Relaxed structures: Cd2HgO3

Films of Cd2HgO3 with (11-20) faces were cut to different thicknesses. Each has the bulk's composition, and bare surfaces. Indices refer to the conventional cell of the ordered crystal (R-3m). The in-plane lattice was held at the bulk's, and all atoms relaxed.

Cd2HgO3 (R-3m), relaxed in r2SCAN+rVV10 (our DFT code):
{"group": "R-3m", "cell": {"a": 3.395, "c": 26.811}, "sites": [["Cd", "6c", 0, 0, 0.216], ["Hg", "3a", 0, 0, 0], ["O", "3b", 0, 0, 0.5], ["O", "6c", 0, 0, 0.0736]]}

Cd2HgO3 (R-3m), relaxed in vdW-DF2 (SIESTA):
{"group": "R-3m", "cell": {"a": 3.56, "c": 27.759}, "sites": [["Cd", "6c", 0, 0, 0.2165], ["Hg", "3a", 0, 0, 0], ["O", "3b", 0, 0, 0.5], ["O", "6c", 0, 0, 0.0744]]}

The (11-20) surface of Cd2HgO3 (R-3m), 3.4 Å film, relaxed in HSE06 (our DFT code):
12
Lattice="9.1237 -0.014 0 -1.2864 5.8138 0 0 0 14.7049" pbc="T T F"
Hg -0.643 2.907 6.322
O 1.3 2.691 6.372
O 6.537 3.108 6.372
O 4.562 -0.007 6.798
Cd 2.8 1.252 6.89
Cd 5.038 4.548 6.89
Cd 5.681 1.641 7.815
Cd 2.156 4.159 7.815
O 3.919 2.9 7.907
O 7.181 0.201 8.333
O 0.657 5.598 8.333
Hg 0 0 8.383

The (11-20) surface of Cd2HgO3 (R-3m), 3.4 Å film, relaxed in PBEsol (our DFT code):
12
Lattice="9.1124 0.0001 0 -1.276 5.7665 0 0 0 14.7049" pbc="T T F"
O 1.317 2.705 6.341
O 6.52 3.062 6.341
Hg -0.638 2.883 6.355
O 4.556 0 6.786
Cd 2.79 1.256 6.892
Cd 5.046 4.511 6.892
Cd 5.684 1.628 7.813
Cd 2.152 4.139 7.813
O 3.918 2.883 7.919
Hg 0 0 8.35
O 7.158 0.179 8.363
O 0.679 5.588 8.363

The (11-20) surface of Cd2HgO3 (R-3m), 3.4 Å film, relaxed in r2SCAN (our DFT code):
12
Lattice="9.1583 0.0045 0 -1.2796 5.7829 0 0 0 14.7049" pbc="T T F"
O 1.318 2.7 6.37
Hg -0.64 2.891 6.361
O 6.561 3.087 6.37
O 4.579 0.002 6.792
Cd 2.815 1.254 6.868
Cd 5.064 4.533 6.868
Cd 5.703 1.641 7.837
Cd 2.175 4.146 7.837
O 3.939 2.894 7.913
Hg 0 0 8.343
O 7.201 0.195 8.335
O 0.678 5.592 8.335

The (11-20) surface of Cd2HgO3 (R-3m), 3.4 Å film, relaxed in r2SCAN+rVV10 (our DFT code):
12
Lattice="9.1496 0.0174 0 -1.2702 5.7405 0 0 0 14.7049" pbc="T T F"
O 1.323 2.702 6.372
Hg -0.635 2.87 6.375
O 6.557 3.056 6.372
O 4.575 0.009 6.783
Cd 2.818 1.256 6.846
Cd 5.061 4.502 6.846
Cd 5.696 1.632 7.859
O 3.94 2.879 7.922
Cd 2.183 4.126 7.859
Hg 0 0 8.33
O 7.192 0.185 8.333
O 0.688 5.573 8.333

The (11-20) surface of Cd2HgO3 (R-3m), 3.4 Å film, relaxed in vdW-DF2 (SIESTA):
12
Lattice="9.4789 -0.0079 0 -1.3323 6.021 0 0 0 14.7049" pbc="T T F"
O 1.391 2.87 6.294
Hg -0.666 3.011 6.319
O 6.756 3.143 6.294
O 4.739 -0.004 6.761
Cd 2.902 1.331 6.87
Cd 5.245 4.682 6.87
Cd 5.911 1.671 7.835
Cd 2.236 4.342 7.835
O 4.073 3.007 7.943
Hg 0 0 8.386
O 7.422 0.132 8.411
O 0.725 5.881 8.411

The (11-20) surface of Cd2HgO3 (R-3m), 5.1 Å film, relaxed in HSE06 (our DFT code):
18
Lattice="9.1237 -0.014 0 -1.2864 5.8138 0 0 0 16.4098" pbc="T T F"
Hg -0.643 2.907 6.366
O 1.336 2.803 6.456
O 6.501 2.996 6.456
Cd 2.925 1.357 6.608
Cd 4.912 4.442 6.608
O 4.562 -0.007 6.672
Hg 0 0 8.205
O 1.946 0.065 8.205
Cd 5.697 1.543 8.205
O 3.919 2.9 8.205
Cd 2.14 4.257 8.205
O 5.892 5.735 8.205
O 4.562 -0.007 9.738
Cd 2.925 1.357 9.802
Cd 4.912 4.442 9.802
O 1.336 2.803 9.954
Hg -0.643 2.907 10.044
O 6.501 2.996 9.954

The (11-20) surface of Cd2HgO3 (R-3m), 5.1 Å film, relaxed in PBEsol (our DFT code):
18
Lattice="9.1124 0.0001 0 -1.276 5.7665 0 0 0 16.4098" pbc="T T F"
Hg -0.638 2.883 6.44
O 1.354 2.842 6.468
O 6.483 2.925 6.468
Cd 2.924 1.375 6.615
Cd 4.913 4.392 6.615
O 4.556 0 6.682
Hg 0 0 8.205
O 1.951 0.1 8.205
Cd 5.692 1.521 8.205
O 3.918 2.883 8.205
Cd 2.144 4.246 8.205
O 5.886 5.667 8.205
O 4.556 0 9.728
Cd 2.924 1.375 9.795
Cd 4.913 4.392 9.795
O 1.354 2.842 9.942
O 6.483 2.925 9.942
Hg -0.638 2.883 9.97

The (11-20) surface of Cd2HgO3 (R-3m), 5.1 Å film, relaxed in r2SCAN (our DFT code):
18
Lattice="9.1583 0.0045 0 -1.2796 5.7829 0 0 0 16.4098" pbc="T T F"
Hg -0.64 2.891 6.426
O 1.355 2.834 6.475
O 6.524 2.953 6.475
Cd 2.943 1.377 6.61
Cd 4.936 4.41 6.61
O 4.579 0.002 6.678
Hg 0 0 8.205
O 1.956 0.097 8.205
Cd 5.724 1.531 8.205
O 3.939 2.894 8.205
Cd 2.155 4.256 8.205
O 5.923 5.69 8.205
O 4.579 0.002 9.732
Cd 2.943 1.377 9.799
Cd 4.936 4.41 9.799
O 1.355 2.834 9.935
O 6.524 2.953 9.935
Hg -0.64 2.891 9.984

The (11-20) surface of Cd2HgO3 (R-3m), 5.1 Å film, relaxed in r2SCAN+rVV10 (our DFT code):
18
Lattice="9.1496 0.0174 0 -1.2702 5.7405 0 0 0 16.4098" pbc="T T F"
Hg -0.635 2.87 6.448
O 1.358 2.831 6.481
O 6.521 2.926 6.481
Cd 2.943 1.379 6.61
Cd 4.937 4.378 6.61
O 4.575 0.009 6.678
Hg 0 0 8.205
O 1.952 0.112 8.205
Cd 5.718 1.52 8.205
O 3.94 2.879 8.205
Cd 2.161 4.237 8.205
O 5.927 5.646 8.205
O 4.575 0.009 9.731
Cd 2.943 1.379 9.8
Cd 4.937 4.378 9.8
O 1.358 2.831 9.929
O 6.521 2.926 9.929
Hg -0.635 2.87 9.962

The (11-20) surface of Cd2HgO3 (R-3m), 5.1 Å film, relaxed in vdW-DF2 (SIESTA):
18
Lattice="9.4789 -0.0079 0 -1.3323 6.021 0 0 0 16.4098" pbc="T T F"
Hg -0.666 3.011 6.343
O 1.435 3.02 6.374
O 6.711 2.993 6.374
Cd 3.025 1.44 6.539
Cd 5.121 4.573 6.539
O 4.739 -0.004 6.653
Hg 0 0 8.205
O 2.042 0.121 8.205
Cd 5.922 1.581 8.205
O 4.073 3.007 8.205
Cd 2.224 4.432 8.205
O 6.105 5.892 8.205
O 4.739 -0.004 9.757
Cd 3.025 1.44 9.871
Cd 5.121 4.573 9.871
O 1.435 3.02 10.036
O 6.711 2.993 10.036
Hg -0.666 3.011 10.066

The (11-20) surface of Cd2HgO3 (R-3m), 6.8 Å film, relaxed in HSE06 (our DFT code):
24
Lattice="9.1237 -0.014 0 -1.2864 5.8138 0 0 0 18.1147" pbc="T T F"
Hg -0.643 2.907 6.246
O 1.321 2.838 6.33
O 6.516 2.961 6.33
O 4.562 -0.007 6.741
Cd 2.89 1.386 6.66
Cd 4.947 4.414 6.66
Cd 5.694 1.543 7.999
O 3.919 2.9 7.965
Cd 2.144 4.257 7.999
Hg 0 0 8.251
O 1.956 0.117 8.284
O 5.882 5.682 8.284
O 6.525 2.776 9.831
O 1.312 3.024 9.831
Hg -0.643 2.907 9.864
O 4.562 -0.007 10.149
Cd 2.787 1.35 10.115
Cd 5.05 4.45 10.115
O 3.919 2.9 11.374
Cd 5.59 1.507 11.454
Cd 2.247 4.293 11.454
O 7.16 0.055 11.785
O 0.678 5.745 11.785
Hg 0 0 11.869

The (11-20) surface of Cd2HgO3 (R-3m), 6.8 Å film, relaxed in PBEsol (our DFT code):
24
Lattice="9.1124 0.0001 0 -1.276 5.7665 0 0 0 18.1147" pbc="T T F"
Hg -0.638 2.883 6.347
O 1.338 2.876 6.366
O 6.499 2.891 6.366
O 4.556 0 6.738
Cd 2.886 1.406 6.678
Cd 4.951 4.361 6.678
Cd 5.679 1.502 8.038
O 3.918 2.883 8.035
Cd 2.157 4.264 8.038
Hg 0 0 8.277
O 1.96 0.156 8.295
O 5.876 5.61 8.295
O 6.514 2.727 9.82
Hg -0.638 2.883 9.838
O 1.322 3.039 9.82
O 4.556 0 10.079
Cd 2.795 1.381 10.077
Cd 5.041 4.385 10.077
Cd 5.589 1.478 11.437
O 3.918 2.883 11.376
Cd 2.248 4.289 11.437
O 7.136 0.007 11.748
O 0.7 5.759 11.748
Hg 0 0 11.767

The (11-20) surface of Cd2HgO3 (R-3m), 6.8 Å film, relaxed in r2SCAN (our DFT code):
24
Lattice="9.1583 0.0045 0 -1.2796 5.7829 0 0 0 18.1147" pbc="T T F"
Hg -0.64 2.891 6.34
O 1.341 2.871 6.381
O 6.538 2.916 6.381
O 4.579 0.002 6.732
Cd 2.91 1.41 6.667
Cd 4.968 4.378 6.667
Cd 5.706 1.508 8.047
O 3.939 2.894 8.046
Cd 2.172 4.279 8.047
Hg 0 0 8.256
O 1.964 0.154 8.282
O 5.915 5.633 8.282
O 6.554 2.742 9.833
O 1.324 3.045 9.833
Hg -0.64 2.891 9.859
O 4.579 0.002 10.069
Cd 2.812 1.388 10.068
Cd 5.067 4.4 10.068
Cd 5.608 1.486 11.448
O 3.939 2.894 11.383
Cd 2.271 4.301 11.448
O 7.177 0.024 11.733
O 0.701 5.763 11.733
Hg 0 0 11.775

The (11-20) surface of Cd2HgO3 (R-3m), 6.8 Å film, relaxed in r2SCAN+rVV10 (our DFT code):
24
Lattice="9.1496 0.0174 0 -1.2702 5.7405 0 0 0 18.1147" pbc="T T F"
Hg -0.635 2.87 6.384
O 1.345 2.873 6.408
O 6.534 2.884 6.408
O 4.575 0.009 6.726
Cd 2.913 1.416 6.67
Cd 4.966 4.342 6.67
Cd 5.696 1.486 8.07
O 3.94 2.879 8.084
Cd 2.184 4.271 8.07
Hg 0 0 8.259
O 1.959 0.172 8.279
O 5.92 5.586 8.279
O 6.555 2.716 9.835
O 1.324 3.042 9.835
Hg -0.635 2.87 9.856
O 4.575 0.009 10.031
Cd 2.819 1.401 10.044
Cd 5.061 4.357 10.044
Cd 5.601 1.472 11.445
O 3.94 2.879 11.389
Cd 2.278 4.286 11.445
Hg 0 0 11.731
O 7.169 0.014 11.706
O 0.71 5.744 11.706

The (11-20) surface of Cd2HgO3 (R-3m), 6.8 Å film, relaxed in vdW-DF2 (SIESTA):
24
Lattice="9.4789 -0.0079 0 -1.3323 6.021 0 0 0 18.1147" pbc="T T F"
Hg -0.666 3.011 6.22
O 1.41 3.038 6.23
O 6.737 2.976 6.23
Cd 2.988 1.47 6.572
Cd 5.159 4.544 6.572
O 4.739 -0.004 6.678
Cd 5.915 1.572 7.987
O 4.073 3.007 7.952
Cd 2.232 4.441 7.987
Hg 0 0 8.206
O 2.054 0.167 8.26
O 6.093 5.846 8.26
O 6.759 2.835 9.855
Hg -0.666 3.011 9.909
O 1.387 3.178 9.855
Cd 2.898 1.43 10.128
Cd 5.249 4.583 10.128
O 4.739 -0.004 10.163
O 4.073 3.007 11.437
Cd 5.825 1.533 11.543
Cd 2.322 4.48 11.543
Hg 0 0 11.895
O 2.076 0.027 11.885
O 6.07 5.986 11.885
